Relaxed structures: Y2O3

In Y2O3, one Y atom in 16 (site 1 of 2) was replaced by V, Ru or In. All runs used one cell of 40 atoms, in which the atoms and the lattice relaxed.

V substituting for Y (site 1 of 2) in Y2O3 (Ia-3), 1 in 16, spin-polarized, relaxed in r2SCAN:
{"group": "R-3", "cell": {"a": 14.874, "c": 9.157}, "sites": [["O", "18f", 0.0017, 0.2714, 0.7429], ["O", "18f", 0.0078, 0.4816, 0.7522], ["O", "18f", 0.0664, 0.1643, 0.3936], ["O", "18f", 0.0676, 0.9251, 0.8873], ["V", "3a", 0, 0, 0], ["Y", "9e", 0, 0.5, 0], ["Y", "18f", 0.0128, 0.7769, 0.0204], ["Y", "18f", 0.0719, 0.176, 0.6476]]}

V substituting for Y (site 1 of 2) in Y2O3 (Ia-3), 1 in 16, spin-polarized, relaxed in PBEsol:
{"group": "R-3", "cell": {"a": 14.784, "c": 9.09}, "sites": [["O", "18f", 0.0016, 0.2711, 0.2433], ["O", "18f", 0.0074, 0.4814, 0.2521], ["O", "18f", 0.0665, 0.1643, 0.8935], ["O", "18f", 0.0677, 0.9252, 0.3883], ["V", "3b", 0, 0, 0.5], ["Y", "9d", 0, 0.5, 0.5], ["Y", "18f", 0.013, 0.7769, 0.5202], ["Y", "18f", 0.0717, 0.1757, 0.1477]]}

Ru substituting for Y (site 1 of 2) in Y2O3 (Ia-3), 1 in 16, spin-polarized, relaxed in r2SCAN:
{"group": "R-3", "cell": {"a": 14.895, "c": 9.157}, "sites": [["O", "18f", 0.0014, 0.271, 0.2425], ["O", "18f", 0.0071, 0.4813, 0.2523], ["O", "18f", 0.0663, 0.1642, 0.8933], ["O", "18f", 0.0688, 0.9232, 0.388], ["Ru", "3b", 0, 0, 0.5], ["Y", "9d", 0, 0.5, 0.5], ["Y", "18f", 0.0127, 0.7759, 0.5206], ["Y", "18f", 0.0717, 0.1755, 0.1475]]}

Ru substituting for Y (site 1 of 2) in Y2O3 (Ia-3), 1 in 16, spin-polarized, relaxed in PBEsol:
{"group": "R-3", "cell": {"a": 14.8, "c": 9.097}, "sites": [["O", "18f", 0.0014, 0.2709, 0.2427], ["O", "18f", 0.0069, 0.4812, 0.2522], ["O", "18f", 0.0665, 0.1643, 0.8935], ["O", "18f", 0.0686, 0.9233, 0.3884], ["Ru", "3b", 0, 0, 0.5], ["Y", "9d", 0, 0.5, 0.5], ["Y", "18f", 0.0129, 0.7761, 0.5206], ["Y", "18f", 0.0717, 0.1755, 0.1474]]}

In substituting for Y (site 1 of 2) in Y2O3 (Ia-3), 1 in 16, relaxed in r2SCAN:
{"group": "R-3", "cell": {"a": 14.95, "c": 9.189}, "sites": [["In", "3b", 0, 0, 0.5], ["O", "18f", 0.0005, 0.2712, 0.2409], ["O", "18f", 0.0072, 0.482, 0.2532], ["O", "18f", 0.0662, 0.1639, 0.8926], ["O", "18f", 0.0705, 0.9194, 0.3853], ["Y", "9d", 0, 0.5, 0.5], ["Y", "18f", 0.0118, 0.7736, 0.5215], ["Y", "18f", 0.0722, 0.1767, 0.1458]]}

In substituting for Y (site 1 of 2) in Y2O3 (Ia-3), 1 in 16, relaxed in PBEsol:
{"group": "R-3", "cell": {"a": 14.862, "c": 9.137}, "sites": [["In", "3b", 0, 0, 0.5], ["O", "18f", 0.0004, 0.271, 0.2409], ["O", "18f", 0.0071, 0.4821, 0.2534], ["O", "18f", 0.0664, 0.1638, 0.8927], ["O", "18f", 0.0708, 0.9188, 0.3852], ["Y", "9d", 0, 0.5, 0.5], ["Y", "18f", 0.0118, 0.7735, 0.5217], ["Y", "18f", 0.0722, 0.1768, 0.1455]]}
